Relaxed structures from a DFT study of Ca on Ge's site in GeSi (F-43m); ordered model, Ca relaxed off the site

They can include metastable forms, forms that only their symmetry keeps from distorting, and reference structures, such as a clean host or a free molecule. Many lattices were held, and may come from another functional.

A supercell with the defect (1 Ca, 31 Ge and 32 Si atoms, charge -2), relaxed in r2SCAN:
64
Lattice="0 11.1066 0 -11.1066 0 0 0 0 11.1066" pbc="T T T"
Ge -5.562 0 -0.001
Ge -8.357 2.751 0.022
Ge -5.579 5.529 0.012
Ge -0.002 5.547 0
Ca -0.592 10.516 0.588
Si -9.776 1.332 1.318
Si -4.162 1.423 1.352
Si -6.965 4.143 1.382
Si -1.386 4.136 1.383
Si -9.685 6.947 1.353
Si -4.176 6.932 1.376
Si -6.972 9.722 1.383
Si -2.251 8.858 2.248
Ge -8.328 0.069 2.756
Ge -2.81 0.065 2.807
Ge -11.039 2.78 2.757
Ge -5.558 2.774 2.776
Ge -8.334 5.55 2.776
Ge -2.764 5.545 2.761
Ge -11.043 8.298 2.807
Ge -5.563 8.344 2.761
Si -6.928 1.377 4.181
Si -1.355 1.423 4.159
Si -9.73 4.179 4.181
Si -4.157 4.164 4.155
Si -1.379 6.932 4.173
Si -6.944 6.951 4.155
Si -4.174 9.728 4.172
Si -9.685 9.753 4.159
Ge -8.331 2.777 5.547
Ge -5.55 5.557 5.548
Ge -0.002 -0.001 5.558
Ge -2.778 2.774 5.556
Ge -0.014 5.529 5.576
Ge -8.334 8.329 5.556
Ge -2.763 8.344 5.561
Ge -5.578 11.093 5.576
Si -4.183 1.377 6.926
Si -6.944 4.164 6.941
Si -9.73 6.925 6.926
Si -4.157 6.951 6.942
Si -9.717 1.391 6.953
Si -1.384 4.143 6.962
Si -6.964 9.724 6.962
Si -1.386 9.722 6.97
Ge -2.759 0.069 8.326
Ge -5.55 2.777 8.329
Ge -2.778 5.55 8.331
Ge -8.331 5.558 8.329
Ge -11.039 8.349 8.326
Ge -5.558 8.329 8.331
Ge -0.025 2.751 8.355
Ge -8.357 11.083 8.354
Si -6.956 1.391 9.714
Si -9.717 4.152 9.714
Si -4.183 4.18 9.728
Si -6.928 6.925 9.728
Si -1.355 6.947 9.683
Si -4.161 9.753 9.683
Si -1.32 1.333 9.773
Si -9.775 9.787 9.773
Ge -2.759 2.78 11.036
Ge -8.328 8.349 11.037
Ge -2.81 8.298 11.041

A supercell with the defect (1 Ca, 107 Ge and 108 Si atoms, charge -2), relaxed in r2SCAN:
216
Lattice="0 16.6599 0 -16.6599 0 0 0 0 16.6599" pbc="T T T"
Ge -11.116 0 -0.001
Ge -13.897 2.763 0.026
Ge -8.33 2.776 -0.001
Ge 0.001 5.544 -0.001
Ge -11.107 5.553 0.005
Ge -13.883 8.329 -0.001
Ge -8.338 8.322 0.001
Ge -5.575 11.085 0.002
Ca -0.562 16.097 0.562
Si -15.306 1.353 1.344
Si -9.723 1.388 1.387
Si -4.158 1.426 1.355
Si -1.385 4.144 1.384
Si -12.499 4.161 1.379
Si -6.946 4.169 1.388
Si -15.271 6.936 1.387
Si -9.722 6.938 1.387
Si -4.164 6.941 1.387
Si -12.49 9.714 1.388
Si -6.957 9.703 1.383
Si -1.385 9.711 1.385
Si -15.234 12.502 1.355
Si -9.718 12.495 1.387
Si -4.172 12.487 1.372
Si -12.516 15.275 1.384
Si -6.948 15.274 1.385
Si -2.233 14.426 2.233
Ge -8.33 0.006 2.776
Ge -13.867 0.065 2.763
Ge -2.809 0.067 2.809
Ge -16.594 2.792 2.763
Ge -11.108 2.78 2.777
Ge -5.552 2.779 2.771
Ge -2.765 5.548 2.765
Ge -13.88 5.551 2.777
Ge -8.331 5.556 2.777
Ge -16.653 8.329 2.776
Ge -11.104 8.328 2.777
Ge -5.553 8.332 2.773
Ge -13.881 11.107 2.771
Ge -8.328 11.107 2.773
Ge -2.768 11.106 2.767
Ge -16.592 13.85 2.809
Ge -11.111 13.894 2.765
Ge -5.553 13.892 2.767
Si -12.472 1.382 4.183
Si -6.941 1.39 4.17
Si -1.355 1.425 4.157
Si -15.277 4.187 4.183
Si -9.72 4.166 4.164
Si -4.16 4.166 4.159
Si -12.493 6.94 4.164
Si -6.939 6.942 4.163
Si -1.387 6.941 4.164
Si -15.269 9.719 4.17
Si -9.718 9.72 4.163
Si -4.159 9.719 4.159
Si -12.493 12.5 4.159
Si -6.94 12.5 4.159
Si -1.373 12.487 4.172
Si -15.234 15.304 4.157
Si -9.718 15.272 4.164
Si -4.172 15.287 4.172
Ge 0.001 0.001 5.547
Ge -13.879 2.781 5.548
Ge -5.55 5.552 5.55
Ge -11.107 11.109 5.55
Ge -5.546 11.113 5.546
Ge -11.091 0.003 5.567
Ge -8.33 2.779 5.551
Ge -2.771 2.779 5.552
Ge -16.657 5.569 5.567
Ge -11.107 5.553 5.553
Ge -13.88 8.329 5.551
Ge -8.327 8.332 5.551
Ge -2.773 8.332 5.552
Ge -0.002 11.085 5.575
Ge -13.881 13.888 5.552
Ge -8.328 13.886 5.552
Ge -2.768 13.892 5.553
Ge -5.575 16.658 5.575
Si -15.269 1.39 6.937
Si -9.711 1.389 6.95
Si -4.17 1.39 6.94
Si -12.496 4.163 6.944
Si -6.94 4.165 6.94
Si -1.388 4.169 6.945
Si -15.271 6.949 6.95
Si -9.718 6.942 6.94
Si -4.163 6.942 6.939
Si -12.495 9.719 6.94
Si -6.937 9.723 6.937
Si -15.269 12.489 6.94
Si -9.718 12.496 6.939
Si -4.159 12.5 6.94
Si -12.491 15.271 6.945
Si -1.385 15.274 6.948
Si -1.383 9.703 6.956
Si -6.957 15.276 6.956
Ge -13.883 0.001 8.33
Ge -8.338 -0.001 8.338
Ge -2.777 0.006 8.33
Ge -11.107 2.776 8.332
Ge -5.551 2.779 8.33
Ge 0.001 2.776 8.33
Ge -13.883 5.553 8.332
Ge -8.329 5.553 8.329
Ge -2.777 5.555 8.331
Ge -11.106 8.33 8.329
Ge -5.552 8.332 8.327
Ge -0.001 8.322 8.338
Ge -13.88 11.108 8.33
Ge -8.327 11.108 8.327
Ge -2.773 11.107 8.327
Ge -16.653 13.883 8.33
Ge -11.104 13.883 8.331
Ge -5.553 13.886 8.328
Si -12.496 1.388 9.723
Si -6.95 1.389 9.71
Si -1.387 1.388 9.723
Si -15.272 4.163 9.723
Si -9.72 4.165 9.719
Si -4.165 4.166 9.72
Si -12.495 6.94 9.719
Si -6.941 6.942 9.717
Si -1.387 6.938 9.721
Si -15.271 9.709 9.71
Si -9.718 9.719 9.717
Si -4.164 9.72 9.717
Si -12.494 12.495 9.72
Si -6.939 12.496 9.717
Si -1.387 12.495 9.718
Si -15.271 15.272 9.723
Si -9.722 15.272 9.721
Si -4.164 15.272 9.718
Ge -5.568 0.003 11.09
Ge 0 0 11.115
Ge -13.891 2.769 11.115
Ge -8.332 2.776 11.107
Ge -2.777 2.78 11.108
Ge -11.109 5.551 11.109
Ge -5.553 5.553 11.106
Ge -0.005 5.552 11.107
Ge -13.883 8.328 11.107
Ge -8.329 8.33 11.106
Ge -2.777 8.328 11.104
Ge -16.657 11.092 11.09
Ge -11.107 11.106 11.106
Ge -5.55 11.109 11.107
Ge -13.88 13.883 11.108
Ge -8.331 13.883 11.104
Ge -2.765 13.894 11.111
Ge -11.107 16.654 11.107
Si -15.275 1.385 12.515
Si -9.723 1.388 12.496
Si -4.183 1.382 12.472
Si -12.499 4.161 12.498
Si -6.944 4.164 12.496
Si -1.379 4.161 12.499
Si -15.271 6.936 12.496
Si -9.72 6.94 12.494
Si -4.165 6.94 12.493
Si -12.496 9.715 12.496
Si -6.94 9.719 12.494
Si -1.388 9.714 12.49
Si -15.277 12.476 12.472
Si -9.72 12.495 12.493
Si -4.159 12.5 12.493
Si -12.499 15.281 12.499
Si -6.946 15.271 12.49
Si -1.385 15.275 12.515
Ge -8.33 0.001 13.883
Ge -2.764 0.065 13.867
Ge -11.116 2.769 13.89
Ge -5.548 2.781 13.878
Ge -0.027 2.763 13.896
Ge -13.891 5.544 13.89
Ge -8.332 5.553 13.883
Ge -2.777 5.551 13.879
Ge -11.107 8.328 13.883
Ge -5.551 8.329 13.88
Ge 0.001 8.329 13.883
Ge -13.879 11.111 13.878
Ge -8.33 11.108 13.88
Ge -2.771 11.107 13.88
Ge -16.594 13.896 13.867
Ge -11.108 13.883 13.879
Ge -5.552 13.888 13.88
Ge -13.897 16.633 13.896
Si -1.355 12.502 15.234
Si -4.158 15.304 15.234
Si -12.516 1.385 15.274
Si -6.938 1.39 15.269
Si -1.344 1.353 15.306
Si -15.275 4.144 15.274
Si -9.723 4.163 15.271
Si -4.183 4.188 15.277
Si -12.496 6.936 15.271
Si -6.95 6.949 15.27
Si -1.387 6.936 15.271
Si -15.269 9.722 15.269
Si -9.711 9.709 15.27
Si -4.17 9.719 15.269
Si -12.472 12.476 15.277
Si -6.941 12.489 15.269
Si -15.306 15.315 15.306
Si -9.723 15.273 15.271
Ge -2.764 2.792 16.594
Ge -13.867 13.896 16.594
Ge -2.809 13.85 16.592
Ge -5.548 0.001 16.658
Ge -5.568 5.569 16.656
Ge -2.776 8.329 16.653
Ge -11.09 11.092 16.656
Ge 0.001 11.112 16.658
Ge -8.33 13.883 16.653

A supercell with the defect (1 Ca, 31 Ge and 32 Si atoms, charge -2), relaxed in HSE06 with r2SCAN's correction to the forces for the k-mesh:
64
Lattice="0 11.0927 0 -11.0927 0 0 0 0 11.0927" pbc="T T T"
Ge -8.342 2.75 0.017
Ge -5.571 5.52 0.005
Ca -0.592 10.5 0.591
Si -9.763 1.329 1.307
Si -4.152 1.422 1.346
Si -9.669 6.94 1.347
Si -6.954 4.137 1.379
Si -1.38 4.132 1.379
Si -4.173 6.918 1.365
Si -6.96 9.711 1.379
Si -2.247 8.845 2.246
Ge -8.314 0.075 2.748
Ge -11.017 2.778 2.748
Ge -2.806 0.067 2.804
Ge -5.544 2.774 2.768
Ge -8.317 5.548 2.768
Ge -2.752 5.547 2.751
Ge -11.025 8.286 2.804
Ge -5.545 8.339 2.751
Si -1.348 1.422 4.15
Si -4.145 4.163 4.144
Si -6.928 6.946 4.144
Si -6.916 1.379 4.172
Si -9.712 4.176 4.172
Si -1.367 6.918 4.172
Si -9.67 9.743 4.15
Si -4.173 9.724 4.171
Ge -11.089 0.002 5.548
Ge -8.314 2.778 5.536
Ge -2.769 2.774 5.542
Ge -5.536 5.555 5.535
Ge -8.317 8.322 5.542
Ge -2.752 8.339 5.543
Ge -0.007 5.52 5.57
Ge -5.571 11.085 5.57
Si -9.7 1.392 6.941
Si -4.173 1.379 6.914
Si -6.929 4.162 6.928
Si -9.712 6.919 6.914
Si -4.145 6.946 6.927
Si -1.38 4.137 6.954
Si -6.955 9.712 6.953
Si -1.38 9.711 6.959
Ge -2.749 0.075 8.312
Ge -0.018 2.749 8.341
Ge -5.537 2.777 8.313
Ge -2.769 5.548 8.316
Ge -8.314 5.555 8.313
Ge -11.017 8.342 8.312
Ge -5.543 8.322 8.316
Ge -8.343 11.073 8.341
Si -6.943 1.392 9.698
Si -9.699 4.149 9.698
Si -4.173 4.176 9.711
Si -6.916 6.919 9.711
Si -1.348 6.94 9.668
Si -4.152 9.744 9.668
Si -1.309 1.329 9.762
Si -9.764 9.782 9.762
Ge -2.749 2.778 11.016
Ge -8.313 8.342 11.016
Ge -2.806 8.286 11.024
Ge -5.551 0.003 11.088
Ge -11.089 5.542 11.088

A supercell with the defect (1 Ca, 31 Ge and 32 Si atoms, charge -2), relaxed in PBEsol with r2SCAN's correction to the forces for the k-mesh:
64
Lattice="0 11.1205 0 -11.1205 0 0 0 0 11.1205" pbc="T T T"
Ge -8.439 2.688 0.034
Ge -5.588 5.482 0.018
Ge -5.561 11.117 0.001
Ca -0.967 10.617 0.497
Si -9.887 1.19 1.282
Si -4.14 1.424 1.336
Si -9.682 6.963 1.346
Si -7.023 4.108 1.376
Si -1.364 4.132 1.388
Si -4.203 6.895 1.397
Si -6.97 9.724 1.394
Si -2.294 8.834 2.283
Ge -11.037 2.75 2.742
Ge -11.028 8.417 2.7
Ge -8.326 0.076 2.752
Ge -5.549 2.787 2.754
Ge -8.346 5.558 2.777
Ge -2.73 5.558 2.768
Ge -5.564 8.343 2.775
Ge -2.85 0.057 2.856
Si -4.152 4.173 4.145
Si -1.32 7.005 4.112
Si -6.897 1.374 4.177
Si -1.354 1.418 4.165
Si -9.733 4.167 4.178
Si -6.952 6.948 4.17
Si -4.201 9.72 4.221
Si -9.682 9.772 4.154
Ge -8.304 2.777 5.537
Ge -11.112 5.581 5.537
Ge -11.107 0 5.561
Ge -2.786 2.772 5.553
Ge -5.539 5.563 5.555
Ge -8.346 8.34 5.56
Ge -2.729 8.348 5.559
Ge -5.588 11.099 5.634
Si -9.704 1.399 6.942
Si -1.408 4.218 6.9
Si -4.152 6.973 6.945
Si -4.161 1.375 6.973
Si -6.934 4.167 6.951
Si -9.733 6.941 6.952
Si -7.023 9.742 7.009
Si -1.364 9.73 6.986
Ge -11.093 2.879 8.238
Ge -8.305 5.582 8.341
Ge -2.786 5.564 8.345
Ge -5.549 8.364 8.33
Ge -2.676 0.093 8.375
Ge -5.56 2.765 8.354
Ge -11.037 8.377 8.368
Ge -8.439 11.083 8.429
Si -6.983 1.38 9.738
Si -1.105 1.421 9.695
Si -4.159 4.144 9.742
Si -9.704 4.175 9.718
Si -6.896 6.94 9.744
Si -1.354 6.953 9.699
Si -4.14 9.781 9.694
Si -9.884 9.835 9.928
Ge -2.675 2.741 11.025
Ge -8.324 8.364 11.043
Ge -11.107 5.556 11.118
Ge -2.852 8.26 11.061
